Relaxed structures: Si4C3Ge

One point defect at a time was put into Si4C3Ge: Si vacancy (next to 3 C); Ge-on-Si antisite (next to 2 C); Ge vacancy. The perfect cell has 32 atoms. Its lattice was held, and the atoms relaxed.

Si4C3Ge (Amm2), relaxed in PBE (VASP):
{"group": "Amm2", "cell": {"a": 3.203, "b": 6.716, "c": 9.51}, "sites": [["C", "2a", 0, 0, 0.9989], ["C", "4e", 0.5, 0.2483, 0.7507], ["Ge", "2a", 0, 0, 0.4913], ["Si", "2b", 0.5, 0, 0.1245], ["Si", "2b", 0.5, 0, 0.6584], ["Si", "4d", 0, 0.2209, 0.8627]]}

A neutral Si vacancy (next to 3 C) in Si4C3Ge (Amm2), 32-atom cell, relaxed in r2SCAN (VASP):
31
Lattice="0 -6.6588 0 6.4122 -3.3294 4.7234 -6.4122 3.3294 4.7234" pbc="T T T"
C 0 -6.616 0.007
Ge 0 -3.277 0.049
Si -1.677 -3.245 1.502
Si 1.677 -3.245 1.502
C -1.598 -4.936 2.439
C 1.598 -4.936 2.439
C -1.655 -1.587 2.385
C 1.655 -1.587 2.385
Si -3.245 -4.785 3.466
Si 3.245 -4.785 3.466
Si 0 -4.715 3.457
Si -3.237 -1.758 3.462
Si 3.237 -1.758 3.462
Ge 0 -1.524 3.655
C -3.21 -3.273 4.72
C 3.21 -3.273 4.72
Ge 3.006 -6.606 4.765
C 0 -3.418 4.833
Ge -3.006 0.053 4.765
Si -4.799 -3.294 5.902
Si -1.602 -3.312 5.946
Si 1.602 -3.312 5.946
Si 4.799 -3.294 5.902
Si 1.192 -6.588 6.126
Si -1.192 0.071 6.126
C -1.576 -4.96 7.127
C 1.576 -4.96 7.127
C -1.568 -1.6 7.085
C 1.568 -1.6 7.085
Si 0 -5.085 8.222
Si 0 -1.479 8.198

A neutral Si vacancy (next to 3 C) in Si4C3Ge (Amm2), 32-atom cell, relaxed in PBE (VASP):
31
Lattice="0 -6.7161 0 6.4058 -3.3581 4.755 -6.4058 3.3581 4.755" pbc="T T T"
C 0 -6.673 0.007
Ge 0 -3.305 0.035
Si -1.667 -3.272 1.534
Si 1.667 -3.272 1.534
C -1.649 -1.593 2.408
C 1.649 -1.593 2.408
C -1.594 -4.981 2.459
C 1.594 -4.981 2.459
Si -3.245 -4.818 3.483
Si 0 -4.772 3.505
Si 3.245 -4.818 3.483
Si -3.237 -1.781 3.482
Si 3.237 -1.781 3.482
Ge 0 -1.536 3.704
Ge 3.02 -6.661 4.789
C -3.207 -3.301 4.75
C 3.207 -3.301 4.75
Ge -3.02 0.055 4.789
C 0 -3.447 4.871
Si -4.795 -3.321 5.944
Si 4.795 -3.321 5.944
Si -1.603 -3.341 5.986
Si 1.603 -3.341 5.986
Si 1.191 -6.645 6.158
Si -1.191 0.071 6.158
C -1.568 -1.611 7.123
C 1.568 -1.611 7.123
C -1.575 -5.006 7.165
C 1.575 -5.006 7.165
Si 0 -1.481 8.245
Si 0 -5.139 8.27

A neutral Ge-on-Si antisite (next to 2 C) in Si4C3Ge (Amm2), 32-atom cell, relaxed in r2SCAN (VASP):
{"group": "Imm2", "cell": {"a": 6.659, "b": 12.824, "c": 9.447}, "sites": [["C", "4c", 0.244, 0.5, 0.7462], ["C", "4c", 0.2482, 0.5, 0.2488], ["C", "4d", 0, 0.1248, 0.0021], ["C", "4d", 0, 0.3752, 0.0008], ["C", "8e", 0.2478, 0.2494, 0.2491], ["Ge", "2a", 0, 0, 0.3495], ["Ge", "4d", 0, 0.1306, 0.5112], ["Ge", "4d", 0, 0.3748, 0.5052], ["Si", "2a", 0, 0, 0.8761], ["Si", "2b", 0, 0.5, 0.3427], ["Si", "2b", 0, 0.5, 0.8743], ["Si", "4d", 0, 0.2502, 0.3422], ["Si", "4d", 0, 0.2502, 0.8763], ["Si", "8e", 0.2211, 0.3749, 0.1377], ["Si", "8e", 0.2246, 0.1248, 0.1361]]}

A neutral Ge-on-Si antisite (next to 2 C) in Si4C3Ge (Amm2), 32-atom cell, relaxed in PBE (VASP):
{"group": "Imm2", "cell": {"a": 6.716, "b": 12.812, "c": 9.51}, "sites": [["C", "4c", 0.2435, 0, 0.7464], ["C", "4c", 0.2491, 0, 0.249], ["C", "4d", 0, 0.1247, 0.0003], ["C", "4d", 0, 0.3752, 0.0018], ["C", "8e", 0.2485, 0.2506, 0.2494], ["Ge", "2b", 0, 0.5, 0.3483], ["Ge", "4d", 0, 0.125, 0.5068], ["Ge", "4d", 0, 0.3685, 0.5133], ["Si", "2a", 0, 0, 0.3403], ["Si", "2a", 0, 0, 0.8737], ["Si", "2b", 0, 0.5, 0.8756], ["Si", "4d", 0, 0.2497, 0.34], ["Si", "4d", 0, 0.2498, 0.8757], ["Si", "8e", 0.2189, 0.1251, 0.1381], ["Si", "8e", 0.2228, 0.3751, 0.1365]]}

A neutral Ge vacancy in Si4C3Ge (Amm2), 32-atom cell, relaxed in PBE (VASP):
{"group": "Imm2", "cell": {"a": 6.716, "b": 12.812, "c": 9.51}, "sites": [["C", "2a", 0, 0, 0.997], ["C", "2b", 0, 0.5, 0.0032], ["C", "4d", 0, 0.2511, 0.0033], ["C", "8e", 0.2467, 0.3773, 0.2547], ["C", "8e", 0.2491, 0.376, 0.7444], ["Ge", "2a", 0, 0, 0.5017], ["Ge", "4d", 0, 0.2622, 0.5005], ["Si", "4c", 0.2267, 0.5, 0.1372], ["Si", "4c", 0.2345, 0, 0.126], ["Si", "4d", 0, 0.1251, 0.8755], ["Si", "4d", 0, 0.1288, 0.341], ["Si", "4d", 0, 0.3754, 0.8771], ["Si", "4d", 0, 0.4076, 0.3603], ["Si", "8e", 0.2254, 0.2532, 0.1378]]}
